Cs2VW3O12 (Cm)

The starting structure is that of Cs2TiW3O12 (R-3m), with Ti replaced by V.

VASP relaxed the atoms and the lattice in PBE+U, with PBE PAW potentials (O, V_pv, Cs_sv, W_sv), a 520 eV cutoff, Gaussian smearing of 0.05 eV, U = 3.25 eV on V d, U = 6.2 eV on W d and 4×4×4 k-points along the computed cell's own vectors. r2SCAN was run once at that geometry, with no U, from the same starting spins. The spins are collinear and spin–orbit coupling is left out, so no moment has an orbital part. An atom's moment is the part within a sphere round it, so the atoms' moments needn't add up to the cell's. In a test, such moments on V to Ni lay typically 0.2 to 0.4 μB from measured ordered moments.

Computing times, on virtual CPUs of a shared Intel Xeon server
Method | k-points | Work | Runs | Total CPU time
PBE+U (VASP) | 4×4×4 | 1 cell of 18 atoms, relaxed | 18 | 8.4 h
r2SCAN (VASP) | 4×4×4 | 1 cell of 18 atoms, fixed geometry | 1 | 80 min
A total includes any relaxation, mostly from another method's geometry, and further runs for band edges, spin states, other properties or references, whose cells and meshes can differ.

The PBE+U formation energy is against the pure elements, each relaxed by the same method but with no U on V or W. It includes the fitted corrections of Wang et al. (2021) that the Materials Project uses: −0.687 eV for each O, −1.700 eV for each V and −4.438 eV for each W. In a test on known compounds, such values lay typically 0.05 eV per atom from measured enthalpies, and over 0.18 in one case of ten. It doesn't show whether the crystal is stable against other compounds.

Property | Method and value
Net spin moment of the 18-atom cell | PBE+U gives 1.00 μB, r2SCAN gives 1.01 μB
Formation energy | PBE+U gives −2.356 eV/atom
Volume | PBE+U gives 15.65 Å³ per atom

In PBE+U the state given has parallel spins, and a gap at the computed k-points. Its spins started with sizes of 3 μB on V and 0.6 μB on W. The crystal was relaxed from a start with parallel spins. No other order was tried, so the true one is left open. While the symmetry was kept, the lowest of these states had partly filled d levels and no gap. So it was relaxed again with no symmetry, which lets the d orbitals fill otherwise. That lowered it by 24 meV per atom, and gave the structure and values here. The orders weren't compared again. Any distortions of under 0.02 Å were then averaged out. The crystal started in the space group R-3m and ended in Cm. That change may belong to this one state at 0 K, and need not be seen in a sample.

The crystal is monoclinic, Cm (No. 8), with a = 12.678 Å, b = 7.406 Å, c = 7.292 Å, β = 124.6°. These and the sites are of the conventional cell, and the computed one has 18 atoms.

Element | Site | Position | Spin moment in PBE+U (μB) | Spin moment in r2SCAN (μB)
O | 4b | 0.3748, 0.3150, 0.3153 | 0.00 | 0.00
O | 4b | 0.3749, 0.3136, 0.9425 | 0.00 | 0.00
O | 2a | 0.6882, 0, 0.9414 | 0.01 | 0.01
O | 2a | 0.0578, 0, 0.3064 | −0.03 | −0.04
O | 4b | 0.1275, 0.1850, 0.6850 | 0.00 | 0.00
O | 4b | 0.1288, 0.1860, 0.0595 | 0.00 | 0.00
O | 2a | 0.3145, 0, 0.0582 | 0.01 | 0.01
O | 2a | 0.9451, 0, 0.6966 | −0.02 | −0.02
V | 2a | 0.0039, 0, 0.0098 | 0.98 | 0.94
Cs | 2a | 0.3740, 0, 0.6360 | 0.00 | 0.00
Cs | 2a | 0.6282, 0, 0.3663 | 0.00 | 0.00
W | 4b | 0.2513, 0.2499, 0.9995 | 0.02 | 0.03
W | 2a | 0.9996, 0, 0.5036 | 0.00 | 0.01